Computed properties of Pd8As4Br3Cl (P1)

This crystal was modelled from Pd2AsCl (P-4; itself made from PdSe by substitution) by replacing 75% of the Cl by Br in an ordered pattern.

Method
VASP relaxed the cell in PBEsol, with PBE PAW potentials (Cl, As, Br, Pd), a 450 eV cutoff, Gaussian smearing of 0.02 eV. A copy was also relaxed with the machine-learned potential PET-MAD-S 1.6.

Computing times, on virtual CPUs of a shared server
Method | k-points | One run
PBEsol (VASP) | 4×4×4 | 3 min on 4 CPUs
PET-MAD-S 1.6 | n/a | under 1 s on 1 CPU
One run is the wall time to compute the 16-atom cell from scratch, at fixed geometry with those k-points, plus any analysis of its bands, orbitals and charges, which differs between methods.

The formation energy's elemental references include the Br2 molecule.

Structure
The crystal is triclinic (P1). Its primitive cell in POSCAR format:
Pd8As4Br3Cl
1.0
-0.0965 -0.0065 6.542
-6.4295 0.0351 0.0961
0.0413 -7.5465 0.0077
Br Cl As Pd
3 1 4 8
Direct
0.6856 0.2017 0.0079
0.3161 0.7857 0.0097
0.1901 0.3009 0.9914
0.8021 0.6916 0.9948
0.1848 0.3292 0.5224
0.8139 0.6818 0.5149
0.336 0.8128 0.4831
0.6699 0.1964 0.4769
0.5468 0.7208 0.7307
0.2846 0.5312 0.2754
0.7198 0.4709 0.2676
0.4598 0.2809 0.7299
0.5013 0.9983 0.255
0.9901 0.5066 0.7474
0.0022 0.0038 0.4912
0.9969 0.9875 0.0016

Properties
Method | Formation energy (eV/atom) | Volume per atom (Å³) | Bulk modulus (GPa)
PBEsol | −0.205 | 19.83 | n/a
PET-MAD-S 1.6 | −0.291 | 20.47 | 76

It has no band gap in PBEsol.

Stability
At 0 K, PET-MAD-S 1.6 finds no imaginary vibration in a supercell of 64 atoms.